Relaxed structures: CsBaI3

Films of CsBaI3 were cut with (001), (010) or (100) faces. Each has the bulk's composition, and bare surfaces. Indices refer to the conventional cell of the ordered crystal (Pnma). The in-plane lattice was held at the bulk's, and all atoms relaxed.

CsBaI3 (Pnma), relaxed in PBEsol (Quantum ESPRESSO):
{"group": "Pnma", "cell": {"a": 9.063, "b": 5.24, "c": 20.157}, "sites": [["Ba", "4c", 0.2369, 0.25, 0.9566], ["Cs", "4c", 0.1319, 0.75, 0.6988], ["I", "4c", 0.0091, 0.75, 0.9079], ["I", "4c", 0.1314, 0.25, 0.5529], ["I", "4c", 0.1705, 0.75, 0.2943]]}

CsBaI3 (Pnma), relaxed in WC (SIESTA):
{"group": "Pnma", "cell": {"a": 8.965, "b": 5.268, "c": 20.071}, "sites": [["Ba", "4c", 0.2356, 0.25, 0.9562], ["Cs", "4c", 0.1273, 0.75, 0.6979], ["I", "4c", 0.0088, 0.75, 0.9068], ["I", "4c", 0.1327, 0.25, 0.5531], ["I", "4c", 0.1735, 0.75, 0.2932]]}

The (001) surface of CsBaI3 (Pnma), 10.1 Å film, relaxed in r2SCAN (VASP):
10
Lattice="9.3271 0 0 0 5.3354 0 0 0 21.3102" pbc="T T F"
I 3.202 1.334 6.397
Cs 5.842 4.002 6.826
I 0.008 4.002 8.8
Ba 2.165 1.334 9.624
I 5.918 1.334 9.703
I 3.409 4.002 11.608
Ba 7.162 4.002 11.686
I 9.319 1.334 12.511
Cs 3.485 1.334 14.484
I 6.125 4.002 14.913

The (001) surface of CsBaI3 (Pnma), 10.1 Å film, relaxed in PBEsol (Quantum ESPRESSO):
10
Lattice="9.0628 0 0 0 5.2391 0 0 0 21.3102" pbc="T T F"
I 3.12 1.31 6.443
Cs 5.678 3.929 6.881
I 0.001 3.929 8.832
Ba 2.123 1.31 9.64
I 5.745 1.31 9.688
I 3.318 3.929 11.622
Ba 6.94 3.929 11.671
I 9.062 1.31 12.478
Cs 3.385 1.31 14.429
I 5.943 3.929 14.867

The (001) surface of CsBaI3 (Pnma), 10.1 Å film, relaxed in WC (SIESTA):
10
Lattice="8.9646 0 0 0 5.2669 0 0 0 21.3102" pbc="T T F"
I 3.037 1.317 6.439
Cs 5.565 3.95 6.894
I 8.959 3.95 8.824
Ba 2.087 1.317 9.644
I 5.685 1.317 9.68
I 3.279 3.95 11.63
Ba 6.877 3.95 11.666
I 0.005 1.317 12.486
Cs 3.4 1.317 14.416
I 5.928 3.95 14.871

The (010) surface of CsBaI3 (Pnma), 10.5 Å film, relaxed in WC (SIESTA):
40
Lattice="20.0864 0 0 0 8.9646 0 0 0 20.8684" pbc="T T F"
I 9.192 0.756 5.985
I 0.851 5.239 5.985
I 16.546 2.922 6.189
I 13.584 7.404 6.189
I 2.253 0.152 6.595
I 7.79 4.635 6.595
Ba 19.674 2.248 6.82
Ba 10.456 6.731 6.82
Cs 4.112 3.465 6.931
Cs 5.931 7.947 6.931
Cs 14.132 1.242 8.495
Cs 15.998 5.725 8.495
I 18.374 0.036 9.031
Ba 8.952 2.369 9.024
I 11.756 4.519 9.031
Ba 1.091 6.852 9.024
I 5.741 1.521 9.58
I 1.285 3.278 9.575
I 4.303 6.004 9.58
I 8.758 7.761 9.575
I 11.328 1.204 11.293
I 15.784 2.961 11.288
I 18.801 5.686 11.293
I 14.346 7.443 11.288
Ba 18.995 2.113 11.844
I 8.331 4.446 11.837
Ba 11.134 6.595 11.844
I 1.713 8.928 11.837
Cs 4.089 3.24 12.374
Cs 5.954 7.722 12.374
Cs 14.155 1.018 13.938
Cs 15.975 5.5 13.938
Ba 9.63 2.234 14.048
Ba 0.413 6.716 14.048
I 12.297 4.33 14.274
I 17.833 8.812 14.274
I 6.503 1.56 14.68
I 3.54 6.043 14.68
I 19.235 3.726 14.884
I 10.894 8.208 14.884

The (100) surface of CsBaI3 (Pnma), 9.1 Å film, relaxed in r2SCAN (VASP):
20
Lattice="5.3354 0 0 0 20.4152 0 0 0 21.9139" pbc="T T F"
I 4.002 18.011 6.975
I 4.002 6.498 7.229
I 1.334 11.287 7.381
Cs 4.002 14.217 7.769
Ba 4.002 9.437 8.757
Ba 1.334 19.034 8.914
Cs 1.334 4.564 9.047
I 4.002 1.023 9.482
I 1.334 15.814 9.99
I 1.334 8.318 10.782
I 4.002 12.097 11.132
I 4.002 4.601 11.924
I 1.334 19.392 12.432
Cs 4.002 15.851 12.867
Ba 4.002 1.381 13
Ba 1.334 10.978 13.157
Cs 1.334 6.199 14.145
I 4.002 9.128 14.533
I 1.334 13.917 14.685
I 1.334 2.404 14.939

The (100) surface of CsBaI3 (Pnma), 9.1 Å film, relaxed in PBEsol (Quantum ESPRESSO):
20
Lattice="5.2391 0 0 0 20.162 0 0 0 21.9139" pbc="T T F"
I 3.929 17.755 7.077
I 3.929 6.413 7.319
I 1.31 11.202 7.496
Cs 3.929 14.057 7.881
Ba 3.929 9.336 8.795
Ba 1.31 18.798 8.972
Cs 1.31 4.531 9.084
I 3.929 0.998 9.495
I 1.31 15.62 10.039
I 1.31 8.212 10.773
I 3.929 11.95 11.141
I 3.929 4.542 11.875
I 1.31 19.164 12.419
Cs 3.929 15.631 12.83
Ba 3.929 1.363 12.942
Ba 1.31 10.826 13.118
Cs 1.31 6.105 14.033
I 3.929 8.96 14.418
I 1.31 13.749 14.595
I 1.31 2.407 14.837

The (100) surface of CsBaI3 (Pnma), 9.1 Å film, relaxed in WC (SIESTA):
20
Lattice="5.2669 0 0 0 20.0864 0 0 0 21.9139" pbc="T T F"
I 3.95 17.662 7.114
I 3.95 6.358 7.339
I 1.317 11.151 7.572
Cs 3.95 13.989 7.894
Ba 3.95 9.268 8.831
Ba 1.317 18.709 8.992
Cs 1.317 4.499 9.106
I 3.95 0.991 9.495
I 1.317 15.528 10.052
I 1.317 8.158 10.785
I 3.95 11.928 11.129
I 3.95 4.559 11.862
I 1.317 19.096 12.419
Cs 3.95 15.587 12.808
Ba 3.95 1.377 12.922
Ba 1.317 10.818 13.083
Cs 1.317 6.097 14.02
I 3.95 8.935 14.342
I 1.317 13.729 14.574
I 1.317 2.424 14.8
